Sc2AlInN4 (Fmmm)

Sc2AlInN4 was modelled from ScInN2 (Pmmn; itself made from ScN by substitution) by replacing 50% of the In by Ga in an ordered pattern, then replacing Ga by Al, then rearranging the Sc and In atoms into a pattern of space group Fmmm.

PBEsol: plane-wave DFT (VASP), gave the structure
PET-OMat-S: machine-learned potential, relaxed for itself

Computing times, on virtual CPUs of a shared server
Method | k-points | One run
PBEsol (VASP) | 5×5×5 | 5.1 min on 1 CPU
PET-OMat-S | n/a | under 1 s on 1 CPU
One run is the wall time to compute the 16-atom cell from scratch, at fixed geometry with those k-points, plus any analysis of its bands, orbitals and charges, which differs between methods.

Orthorhombic, Fmmm (No. 69), with a = 6.249 Å, b = 8.937 Å, c = 12.519 Å
N 8g (0.240, 0, 0), 16m (0, 0.245, 0.1334), 8d (1/4, 0, 1/4)
Sc 8e (1/4, 1/4, 0), 8i (0, 0, 0.1293)
In 8i (0, 0, 0.3743)
Al 8f (1/4, 1/4, 1/4)

Sc has 6 N at 2.17 to 2.29 Å; Al has 6 N at 2.14 to 2.23 Å; In has 6 N at 2.20 to 2.28 Å.

At 0 K, PET-OMat-S finds it unstable, with imaginary vibration at the zone centre (down to 165i cm⁻¹). In PBEsol another ordering, of space group C2, lies 19 meV/atom lower.

Property | Method and value
Band gap (eV) | PBEsol gives 1.28
Formation energy (eV/atom) | PBEsol gives −1.225, PET-OMat-S gives −1.109
Volume per atom (Å³) | PBEsol gives 10.92, PET-OMat-S gives 11.22
Bulk modulus (GPa) | PET-OMat-S gives 197
Harmonic-mean electron mass (m_e) | PBEsol gives 0.461

In PBEsol the gap is indirect; the valence edge is mainly N p; the conduction edge is mainly Sc d.